Relaxed structures: RuGa

Hydrostatic pressure was applied to RuGa. The atoms and the lattice relaxed at each pressure.

RuGa (Pm-3m), relaxed in PBE (CP2K):
{"group": "Pm-3m", "cell": {"a": 3.039}, "sites": [["Ga", "1a", 0, 0, 0], ["Ru", "1b", 0.5, 0.5, 0.5]]}

RuGa (Pm-3m), at 1.5 GPa, relaxed in PBEsol (our DFT code):
{"group": "Pm-3m", "cell": {"a": 2.983}, "sites": [["Ga", "1a", 0, 0, 0], ["Ru", "1b", 0.5, 0.5, 0.5]]}

RuGa (Pm-3m), at 1.5 GPa, relaxed in LDA (VASP):
{"group": "Pm-3m", "cell": {"a": 2.964}, "sites": [["Ga", "1a", 0, 0, 0], ["Ru", "1b", 0.5, 0.5, 0.5]]}

RuGa (Pm-3m), at 1.5 GPa, relaxed in r2SCAN (our DFT code):
{"group": "Pm-3m", "cell": {"a": 2.991}, "sites": [["Ga", "1a", 0, 0, 0], ["Ru", "1b", 0.5, 0.5, 0.5]]}

RuGa (Pm-3m), at 1.5 GPa, relaxed in PBE (CP2K):
{"group": "Pm-3m", "cell": {"a": 3.032}, "sites": [["Ga", "1a", 0, 0, 0], ["Ru", "1b", 0.5, 0.5, 0.5]]}

RuGa (Pm-3m), at 3 GPa, relaxed in PBEsol (our DFT code):
{"group": "Pm-3m", "cell": {"a": 2.977}, "sites": [["Ga", "1a", 0, 0, 0], ["Ru", "1b", 0.5, 0.5, 0.5]]}

RuGa (Pm-3m), at 3 GPa, relaxed in LDA (VASP):
{"group": "Pm-3m", "cell": {"a": 2.958}, "sites": [["Ga", "1a", 0, 0, 0], ["Ru", "1b", 0.5, 0.5, 0.5]]}

RuGa (Pm-3m), at 3 GPa, relaxed in r2SCAN (our DFT code):
{"group": "Pm-3m", "cell": {"a": 2.985}, "sites": [["Ga", "1a", 0, 0, 0], ["Ru", "1b", 0.5, 0.5, 0.5]]}

RuGa (Pm-3m), at 3 GPa, relaxed in PBE (CP2K):
{"group": "Pm-3m", "cell": {"a": 3.025}, "sites": [["Ga", "1a", 0, 0, 0], ["Ru", "1b", 0.5, 0.5, 0.5]]}

RuGa (Pm-3m), at 4.5 GPa, relaxed in PBEsol (our DFT code):
{"group": "Pm-3m", "cell": {"a": 2.971}, "sites": [["Ga", "1a", 0, 0, 0], ["Ru", "1b", 0.5, 0.5, 0.5]]}

RuGa (Pm-3m), at 4.5 GPa, relaxed in LDA (VASP):
{"group": "Pm-3m", "cell": {"a": 2.952}, "sites": [["Ga", "1a", 0, 0, 0], ["Ru", "1b", 0.5, 0.5, 0.5]]}

RuGa (Pm-3m), at 4.5 GPa, relaxed in r2SCAN (our DFT code):
{"group": "Pm-3m", "cell": {"a": 2.979}, "sites": [["Ga", "1a", 0, 0, 0], ["Ru", "1b", 0.5, 0.5, 0.5]]}

RuGa (Pm-3m), at 4.5 GPa, relaxed in PBE (CP2K):
{"group": "Pm-3m", "cell": {"a": 3.018}, "sites": [["Ga", "1a", 0, 0, 0], ["Ru", "1b", 0.5, 0.5, 0.5]]}

RuGa (Pm-3m), at 6 GPa, relaxed in PBEsol (our DFT code):
{"group": "Pm-3m", "cell": {"a": 2.965}, "sites": [["Ga", "1a", 0, 0, 0], ["Ru", "1b", 0.5, 0.5, 0.5]]}

RuGa (Pm-3m), at 6 GPa, relaxed in LDA (VASP):
{"group": "Pm-3m", "cell": {"a": 2.946}, "sites": [["Ga", "1a", 0, 0, 0], ["Ru", "1b", 0.5, 0.5, 0.5]]}

RuGa (Pm-3m), at 6 GPa, relaxed in r2SCAN (our DFT code):
{"group": "Pm-3m", "cell": {"a": 2.973}, "sites": [["Ga", "1a", 0, 0, 0], ["Ru", "1b", 0.5, 0.5, 0.5]]}

RuGa (Pm-3m), at 6 GPa, relaxed in PBE (CP2K):
{"group": "Pm-3m", "cell": {"a": 3.011}, "sites": [["Ga", "1a", 0, 0, 0], ["Ru", "1b", 0.5, 0.5, 0.5]]}
